ScZnGaGe (Pmmm)

This crystal was built from ScZnGaAl (Pmmm) by replacing Al by Ge.

Our DFT code relaxed the cell in r2SCAN, with our DFT code's soft PAW datasets, plane waves to 500 eV, Gaussian smearing of 0.1 eV. A copy was also relaxed with PBEsol (our DFT code).

Computing times, on virtual CPUs of a shared AMD EPYC server
Method | k-points | One run
r2SCAN (our DFT code) | 9×9×9 | 32 s on 1 CPU
PBEsol (our DFT code) | 9×9×9 | 23 s on 1 CPU
SCAN (GPAW) | 9×9×9 | not given
mBEEF (VASP) | 9×9×9 | not given
HSE06 (our DFT code) | 7×7×7 | 45 s on 2 CPUs
One run is the wall time to compute the 4-atom cell from scratch, at fixed geometry with those k-points, plus any analysis of its bands, orbitals and charges, which differs between methods.

The plasma energy is the unscreened one, from the bands' slopes on the Fermi surface, which was sampled on a fine grid of its own, and not on the k-mesh. It is not the plasmon's energy, which is shifted by transitions between bands. Among metals that have been measured, Drude fits to optical data mostly come within 10% of such values for simple and noble metals. They are up to about 40% lower for transition metals and their compounds, and lower still for strongly correlated ones. The mean over directions is a root mean square. The product ρλ of resistivity and mean free path follows from the Fermi surface alone, which was sampled on a fine grid of its own, and not on the k-mesh. It assumes one mean free path λ for all electrons, and gives neither ρ nor λ by itself. The smaller it is, the less resistivity a thin film's or wire's surfaces add. As a guide to real films it is rough: among metals that have been measured, fits to resistivity against thickness match it for some, and are larger for most, at times tenfold. The mean over directions is a harmonic one.

The crystal is orthorhombic (Pmmm). Its primitive cell in POSCAR format:
ScZnGaGe
1.0
4.2205 0 0
0 3.9559 0
0 0 4.0169
Ge Sc Zn Ga
1 1 1 1
Direct
0 0.5 0.5
0 0 0
0.5 0 0.5
0.5 0.5 0

At 0 K, PBEsol finds an imaginary vibration in a supercell of 864 atoms, which may only come from too few k-points, though PBEsol in the program GPAW finds no imaginary vibration at the zone centre.

Property | r2SCAN | PBEsol
Formation energy (eV/atom) | −0.445 | −0.491
Volume per atom (Å³) | 16.77 | 16.39
Drude plasma energy (mean over directions), in eV | 6.81 | 6.75
Resistivity times mean free path, ρλ (mean over directions), in 10⁻¹⁶ Ω m² | 9.79 | 9.30

It has no band gap in r2SCAN. It has none in HSE06 either.